Relaxed structures: NiSi2

The amount of Au in strained NiSi2 was varied, by putting it in place of one Ni atom in cells of 24 and 12 atoms. In each cell the atoms and the lattice normal to the strained plane relaxed.

NiSi2 (I4/mmm), under -0.75% of biaxial strain in the (001) plane, relaxed in LDA (Quantum ESPRESSO):
{"group": "I4/mmm", "cell": {"a": 3.783, "c": 5.355}, "sites": [["Ni", "2a", 0, 0, 0], ["Si", "4d", 0, 0.5, 0.25]]}

NiSi2 (I4/mmm), under -0.75% of biaxial strain in the (001) plane, relaxed in LAK (VASP):
{"group": "I4/mmm", "cell": {"a": 3.783, "c": 5.517}, "sites": [["Ni", "2a", 0, 0, 0], ["Si", "4d", 0, 0.5, 0.25]]}

NiSi2 (I4/mmm), under -0.75% of biaxial strain in the (001) plane, relaxed in rev-vdW-DF2 (CP2K):
{"group": "I4/mmm", "cell": {"a": 3.783, "c": 5.541}, "sites": [["Ni", "2a", 0, 0, 0], ["Si", "4d", 0, 0.5, 0.25]]}

Au substituting for Ni in NiSi2 (I4/mmm), under -0.75% of biaxial strain in the (001) plane, 12.5% Au, relaxed in PBEsol (VASP):
{"group": "I4/mmm", "cell": {"a": 7.567, "c": 11.322}, "sites": [["Au", "2a", 0, 0, 0], ["Ni", "2b", 0, 0, 0.5], ["Ni", "4c", 0, 0.5, 0], ["Ni", "8f", 0.25, 0.25, 0.25], ["Si", "16n", 0, 0.2482, 0.3762], ["Si", "16n", 0, 0.2634, 0.133]]}

Au substituting for Ni in NiSi2 (I4/mmm), under -0.75% of biaxial strain in the (001) plane, 12.5% Au, relaxed in rev-vdW-DF2 (CP2K):
{"group": "I4/mmm", "cell": {"a": 7.567, "c": 11.512}, "sites": [["Au", "2a", 0, 0, 0], ["Ni", "2b", 0, 0, 0.5], ["Ni", "4c", 0, 0.5, 0], ["Ni", "8f", 0.25, 0.25, 0.25], ["Si", "16n", 0, 0.2482, 0.3763], ["Si", "16n", 0, 0.2632, 0.1331]]}

Au substituting for Ni in NiSi2 (I4/mmm), under -0.75% of biaxial strain in the (001) plane, 25% Au, relaxed in PBEsol (VASP):
{"group": "I4/mmm", "cell": {"a": 5.35, "c": 11.756}, "sites": [["Au", "2a", 0, 0, 0], ["Ni", "2b", 0, 0, 0.5], ["Ni", "4d", 0, 0.5, 0.25], ["Si", "16m", 0.2376, 0.2376, 0.3677]]}

Au substituting for Ni in NiSi2 (I4/mmm), under -0.75% of biaxial strain in the (001) plane, 25% Au, relaxed in LDA (Quantum ESPRESSO):
{"group": "I4/mmm", "cell": {"a": 5.35, "c": 11.55}, "sites": [["Au", "2a", 0, 0, 0], ["Ni", "2b", 0, 0, 0.5], ["Ni", "4d", 0, 0.5, 0.25], ["Si", "16m", 0.237, 0.237, 0.3679]]}

Au substituting for Ni in NiSi2 (I4/mmm), under -0.75% of biaxial strain in the (001) plane, 25% Au, relaxed in LAK (VASP):
{"group": "I4/mmm", "cell": {"a": 5.35, "c": 11.983}, "sites": [["Au", "2a", 0, 0, 0], ["Ni", "2b", 0, 0, 0.5], ["Ni", "4d", 0, 0.5, 0.25], ["Si", "16m", 0.2371, 0.2371, 0.3676]]}

Au substituting for Ni in NiSi2 (I4/mmm), under -0.75% of biaxial strain in the (001) plane, 25% Au, relaxed in rev-vdW-DF2 (CP2K):
{"group": "I4/mmm", "cell": {"a": 5.35, "c": 11.969}, "sites": [["Au", "2a", 0, 0, 0], ["Ni", "2b", 0, 0, 0.5], ["Ni", "4d", 0, 0.5, 0.25], ["Si", "16m", 0.2378, 0.2378, 0.3677]]}
